Relaxed structures: CdTe

In CdTe, every Cd atom was replaced by Be, Zn or Hg. Each began in the structure of CdTe, and the atoms and the lattice relaxed within its symmetry.

BeTe (F-43m), relaxed in MS2 (GPAW):
{"group": "F-43m", "cell": {"a": 5.623}, "sites": [["Be", "4a", 0, 0, 0], ["Te", "4c", 0.25, 0.25, 0.25]]}

HgTe (F-43m), held on the lattice of CdTe, relaxed in PBEsol (VASP):
{"group": "F-43m", "cell": {"a": 6.493}, "sites": [["Hg", "4a", 0, 0, 0], ["Te", "4c", 0.25, 0.25, 0.25]]}

HgTe (F-43m), held on the lattice of CdTe, relaxed in PBE (GPAW):
{"group": "F-43m", "cell": {"a": 6.596}, "sites": [["Hg", "4a", 0, 0, 0], ["Te", "4c", 0.25, 0.25, 0.25]]}

HgTe (F-43m), held on the lattice of CdTe, relaxed in MS2 (GPAW):
{"group": "F-43m", "cell": {"a": 6.494}, "sites": [["Hg", "4a", 0, 0, 0], ["Te", "4c", 0.25, 0.25, 0.25]]}
